Relaxed structures: Se

Biaxial strain was applied to pure Se in the (11-20) plane. Positive strain is tensile. The atoms and the rest of the lattice relaxed, so that the only stress is the imposed one.

Se (P3221), +1.2% biaxial strain in the (11-20) plane, relaxed in PBE+D3(BJ) (VASP):
{"group": "C2", "cell": {"a": 7.115, "b": 4.012, "c": 5.198, "beta": 90.0}, "sites": [["Se", "2a", 0, 0.7512, 0], ["Se", "4c", 0.1216, 0.1244, 0.666]]}

Se (P3221), +1.2% biaxial strain in the (11-20) plane, relaxed in PBE+D3 (GPAW):
{"group": "C2", "cell": {"a": 7.291, "b": 4.11, "c": 5.185, "beta": 90.0}, "sites": [["Se", "2a", 0, 0.7593, 0], ["Se", "4c", 0.1176, 0.1203, 0.6661]]}

Se (P3221), +1.2% biaxial strain in the (11-20) plane, relaxed in r2SCAN+rVV10 (VASP):
{"group": "C2", "cell": {"a": 7.529, "b": 4.23, "c": 5.098, "beta": 90.0}, "sites": [["Se", "2a", 0, 0.7703, 0], ["Se", "4c", 0.1124, 0.1149, 0.6659]]}

Se (P3221), +2.4% biaxial strain in the (11-20) plane, relaxed in PBE+D3(BJ) (VASP):
{"group": "C2", "cell": {"a": 7.199, "b": 3.97, "c": 5.259, "beta": 90.0}, "sites": [["Se", "2a", 0, 0.7509, 0], ["Se", "4c", 0.119, 0.1246, 0.6654]]}

Se (P3221), +2.4% biaxial strain in the (11-20) plane, relaxed in PBE+D3 (GPAW):
{"group": "C2", "cell": {"a": 7.377, "b": 4.065, "c": 5.246, "beta": 90.0}, "sites": [["Se", "2a", 0, 0.7588, 0], ["Se", "4c", 0.1151, 0.1206, 0.6655]]}

Se (P3221), +2.4% biaxial strain in the (11-20) plane, relaxed in r2SCAN+rVV10 (VASP):
{"group": "C2", "cell": {"a": 7.619, "b": 4.171, "c": 5.159, "beta": 90.0}, "sites": [["Se", "2a", 0, 0.7694, 0], ["Se", "4c", 0.1104, 0.1153, 0.6652]]}

Se (P3221), +3.6% biaxial strain in the (11-20) plane, relaxed in PBE+D3(BJ) (VASP):
{"group": "C2", "cell": {"a": 7.284, "b": 3.931, "c": 5.321, "beta": 90.0}, "sites": [["Se", "2a", 0, 0.7506, 0], ["Se", "4c", 0.1165, 0.1247, 0.6649]]}

Se (P3221), +3.6% biaxial strain in the (11-20) plane, relaxed in PBE+D3 (GPAW):
{"group": "C2", "cell": {"a": 7.464, "b": 4.026, "c": 5.307, "beta": 90.0}, "sites": [["Se", "2a", 0, 0.7586, 0], ["Se", "4c", 0.1126, 0.1207, 0.6651]]}

Se (P3221), +3.6% biaxial strain in the (11-20) plane, relaxed in r2SCAN+rVV10 (VASP):
{"group": "C2", "cell": {"a": 7.708, "b": 4.117, "c": 5.219, "beta": 90.0}, "sites": [["Se", "2a", 0, 0.7686, 0], ["Se", "4c", 0.1085, 0.1157, 0.6646]]}

Se (P3221), +3.6% biaxial strain in the (11-20) plane, other dimensions held, relaxed in PBE+D3(BJ) (VASP):
{"group": "C2", "cell": {"a": 7.284, "b": 4.059, "c": 5.321, "beta": 90.0}, "sites": [["Se", "2a", 0, 0.7597, 0], ["Se", "4c", 0.116, 0.1201, 0.6658]]}

Se (P3221), +3.6% biaxial strain in the (11-20) plane, other dimensions held, relaxed in PBE+D3 (GPAW):
{"group": "C2", "cell": {"a": 7.464, "b": 4.16, "c": 5.307, "beta": 90.0}, "sites": [["Se", "2a", 0, 0.7676, 0], ["Se", "4c", 0.1122, 0.1162, 0.6659]]}

Se (P3221), +3.6% biaxial strain in the (11-20) plane, other dimensions held, relaxed in r2SCAN+rVV10 (VASP):
{"group": "C2", "cell": {"a": 7.708, "b": 4.296, "c": 5.219, "beta": 90.0}, "sites": [["Se", "2a", 0, 0.7782, 0], ["Se", "4c", 0.1078, 0.1109, 0.6658]]}
